Relaxed structures: Ba3Ta2O7

In Ba3Ta2O7, one Ta atom in 4 was replaced by Y or Nb. All runs used one cell of 24 atoms, in which the atoms and the lattice relaxed.

Ba3Ta2O7 (I4/mmm), relaxed in PBEsol:
{"group": "I4/mmm", "cell": {"a": 4.061, "c": 21.467}, "sites": [["Ba", "2a", 0, 0, 0], ["Ba", "4e", 0, 0, 0.1864], ["O", "2b", 0, 0, 0.5], ["O", "4e", 0, 0, 0.3092], ["O", "8g", 0, 0.5, 0.0951], ["Ta", "4e", 0, 0, 0.4047]]}

Y substituting for Ta in Ba3Ta2O7 (I4/mmm), 1 in 4, relaxed in r2SCAN:
24
Lattice="4.1665 4.1665 0 4.1669 -4.1669 0 -2.0832 -2.0832 -10.8532" pbc="T T T"
Ba 2.083 -2.083 -10.818
O 4.167 0 -10.819
Ba 2.083 2.083 -10.815
O 0 0 -10.708
O 2.079 -4.158 -8.769
O 0.009 -2.088 -8.769
O 4.158 -2.079 -8.769
O 2.088 -0.009 -8.769
Ta 4.167 0 -8.763
Ta 0 0 -8.746
Ba 2.083 -2.083 -6.856
Ba 2.083 2.083 -6.873
O 4.167 0 -6.773
O 0 0 -6.738
O 2.083 2.083 -4.336
O 2.083 -2.083 -4.098
Ba 0 0 -4.062
Ba 4.167 0 -4.068
Ta 2.083 -2.083 -2.094
Y 2.083 2.083 -2.114
O 4.051 -2.083 -2.047
O 2.084 -0.115 -2.047
O 6.249 0.115 -2.047
O 4.282 2.083 -2.047

Y substituting for Ta in Ba3Ta2O7 (I4/mmm), 1 in 4, relaxed in PBEsol:
24
Lattice="4.1394 4.1394 0 4.1398 -4.1398 0 -2.0697 -2.0697 -10.7662" pbc="T T T"
Ba 2.07 -2.07 -10.743
O 4.14 0 -10.738
Ba 2.07 2.07 -10.741
O 0 0 -10.631
O 2.065 -4.131 -8.693
O 0.009 -2.075 -8.693
O 4.131 -2.065 -8.693
Ta 0 0 -8.67
O 2.075 -0.009 -8.693
Ta 4.14 0 -8.687
Ba 2.07 -2.07 -6.794
Ba 2.07 2.07 -6.815
O 0 0 -6.658
O 4.14 0 -6.692
O 2.07 2.07 -4.318
O 2.07 -2.07 -4.089
Ba 0 0 -4.023
Ba 4.14 0 -4.03
Ta 2.07 -2.07 -2.081
Y 2.07 2.07 -2.107
O 4.033 -2.069 -2.035
O 2.07 -0.107 -2.035
O 6.209 0.106 -2.035
O 4.246 2.069 -2.035

Nb substituting for Ta in Ba3Ta2O7 (I4/mmm), 1 in 4, relaxed in r2SCAN:
24
Lattice="4.0871 4.0871 0 4.087 -4.087 0 -2.0435 -2.0435 -10.8367" pbc="T T T"
O 0 0 -10.796
O 4.087 0 -10.82
O 2.041 -4.085 -8.776
O 0.002 -2.046 -8.776
O 4.085 -2.041 -8.776
Ta 0 0 -8.785
O 2.046 -0.002 -8.776
Ta 4.087 0 -8.777
Ba 2.043 -2.043 -6.793
Ba 2.044 2.044 -6.787
O 0 0 -6.734
O 4.087 0 -6.741
O 2.044 2.044 -4.162
O 2.043 -2.043 -4.12
Ba 0 0 -4.022
Ba 4.087 0 -4.019
Ta 2.043 -2.043 -2.064
O 4.062 -2.043 -2.053
O 2.044 -0.025 -2.053
O 6.13 0.025 -2.053
Nb 2.044 2.044 -2.055
O 4.112 2.043 -2.053
Ba 0 0 -0.024
Ba 4.087 0 -0.024

Nb substituting for Ta in Ba3Ta2O7 (I4/mmm), 1 in 4, relaxed in PBEsol:
24
Lattice="4.0637 4.0637 0 4.0637 -4.0637 0 -2.0319 -2.0319 -10.734" pbc="T T T"
O 0 0 -10.705
O 4.064 0 -10.722
O 2.03 -4.062 -8.688
O 0.001 -2.034 -8.688
O 4.062 -2.03 -8.688
Ta 0 0 -8.693
O 2.034 -0.001 -8.688
Ta 4.064 0 -8.685
Ba 2.032 -2.032 -6.73
Ba 2.032 2.032 -6.724
O 0 0 -6.645
O 4.064 0 -6.649
O 2.032 -2.032 -4.102
O 2.032 2.032 -4.131
Ba 0 0 -3.984
Ba 4.064 0 -3.982
Ta 2.032 -2.032 -2.051
O 4.046 -2.032 -2.041
O 2.032 -0.018 -2.041
O 6.095 0.018 -2.041
Nb 2.032 2.032 -2.044
O 4.081 2.032 -2.041
Ba 0 0 -0.023
Ba 4.064 0 -0.024
